Tetragonal BaCaLuAsO6 from first principles

This crystal was built from BaCaYSbO6 (F-43m) by replacing Sb by Nb, then replacing Nb by As, then replacing Y by Lu, then rearranging the Ca and Ba atoms into a pattern of space group P42/mmc.

We optimised the atoms and lattice with plane-wave PBE in VASP, keeping the symmetry. For comparison we relaxed it with the machine-learned potential MACE-MPA-0.

Computing times, on virtual CPUs of a shared server
Method | k-points | One run
PBE (VASP) | 4×4×3 | 4 min on 2 CPUs
MACE-MPA-0 | n/a | under 1 s on 1 CPU
One run is the wall time to compute the 20-atom cell from scratch, at fixed geometry with those k-points, plus any analysis of its bands, orbitals and charges, which differs between methods.

A machine-learned potential finds that this structure, once disturbed, distorts and gains at least 6 meV per atom. PBE (VASP): With the Lu_3 pseudopotential, Lu's bonds to O and F come out up to about 1% shorter than in all-electron runs with the same functional, and volumes up to 4% smaller.

Property | PBE | MACE-MPA-0
Band gap (eV) | 3.09 | n/a
Formation energy (eV/atom) | −2.575 | −2.737
Volume per atom (Å³) | 13.12 | 13.11
Harmonic-mean electron mass (m_e) | 0.381 | n/a

In PBE the gap is direct in this ordered cell; the valence edge is mainly O p; the conduction edge is mainly As s, O p and Lu s.

At 0 K, MACE-MPA-0 finds it unstable, with imaginary vibration at the zone centre (down to 101i cm⁻¹). In PBE another ordering, of space group P4/nmm, lies 8 meV/atom lower.

data_BaCaLuAsO6
_symmetry_space_group_name_H-M 'P42/mmc'
_symmetry_Int_Tables_number 131
_cell_length_a 5.71
_cell_length_b 5.71
_cell_length_c 8.047
_cell_angle_alpha 90
_cell_angle_beta 90
_cell_angle_gamma 90
loop_
_atom_site_label
_atom_site_fract_x
_atom_site_fract_y
_atom_site_fract_z
O1 0.2379 0.274 0
O2 0 0.5 0.2318
Ca1 0.5 0.5 0.25
Ba1 0 0 0.25
Lu1 0.5 0 0
As1 0 0.5 0

Lu has 6 O at 2.16 Å; As has 6 O at 1.86 to 1.87 Å.